Relaxed structures: LaIr2Si2

In LaIr2Si2, every La atom was replaced by Y or Lu. Each began in the structure of LaIr2Si2, and the atoms and the lattice relaxed within its symmetry.

LaIr2Si2 (I4/mmm), relaxed in PBEsol (VASP):
{"group": "I4/mmm", "cell": {"a": 4.102, "c": 10.252}, "sites": [["Ir", "4d", 0, 0.5, 0.25], ["La", "2a", 0, 0, 0], ["Si", "4e", 0, 0, 0.3734]]}

LaIr2Si2 (I4/mmm), relaxed in SCAN (VASP):
{"group": "I4/mmm", "cell": {"a": 4.095, "c": 10.259}, "sites": [["Ir", "4d", 0, 0.5, 0.25], ["La", "2a", 0, 0, 0], ["Si", "4e", 0, 0, 0.3711]]}

YIr2Si2 (I4/mmm), relaxed in PBEsol (VASP):
{"group": "I4/mmm", "cell": {"a": 4.041, "c": 9.907}, "sites": [["Ir", "4d", 0, 0.5, 0.25], ["Si", "4e", 0, 0, 0.3789], ["Y", "2a", 0, 0, 0]]}

YIr2Si2 (I4/mmm), relaxed in SCAN (VASP):
{"group": "I4/mmm", "cell": {"a": 4.035, "c": 9.834}, "sites": [["Ir", "4d", 0, 0.5, 0.25], ["Si", "4e", 0, 0, 0.3779], ["Y", "2a", 0, 0, 0]]}

LuIr2Si2 (I4/mmm), relaxed in PBEsol (VASP):
{"group": "I4/mmm", "cell": {"a": 4.022, "c": 9.807}, "sites": [["Ir", "4d", 0, 0.5, 0.25], ["Lu", "2a", 0, 0, 0], ["Si", "4e", 0, 0, 0.3804]]}

LuIr2Si2 (I4/mmm), relaxed in PBE (GPAW):
{"group": "I4/mmm", "cell": {"a": 4.061, "c": 9.895}, "sites": [["Ir", "4d", 0, 0.5, 0.25], ["Lu", "2a", 0, 0, 0], ["Si", "4e", 0, 0, 0.3803]]}

LuIr2Si2 (I4/mmm), relaxed in SCAN (VASP):
{"group": "I4/mmm", "cell": {"a": 4.006, "c": 9.697}, "sites": [["Ir", "4d", 0, 0.5, 0.25], ["Lu", "2a", 0, 0, 0], ["Si", "4e", 0, 0, 0.3798]]}

LuIr2Si2 (I4/mmm), held on the lattice of LaIr2Si2, relaxed in PBEsol (VASP):
{"group": "I4/mmm", "cell": {"a": 4.102, "c": 10.252}, "sites": [["Ir", "4d", 0, 0.5, 0.25], ["Lu", "2a", 0, 0, 0], ["Si", "4e", 0, 0, 0.377]]}

LuIr2Si2 (I4/mmm), held on the lattice of LaIr2Si2, relaxed in SCAN (VASP):
{"group": "I4/mmm", "cell": {"a": 4.095, "c": 10.26}, "sites": [["Ir", "4d", 0, 0.5, 0.25], ["Lu", "2a", 0, 0, 0], ["Si", "4e", 0, 0, 0.3754]]}
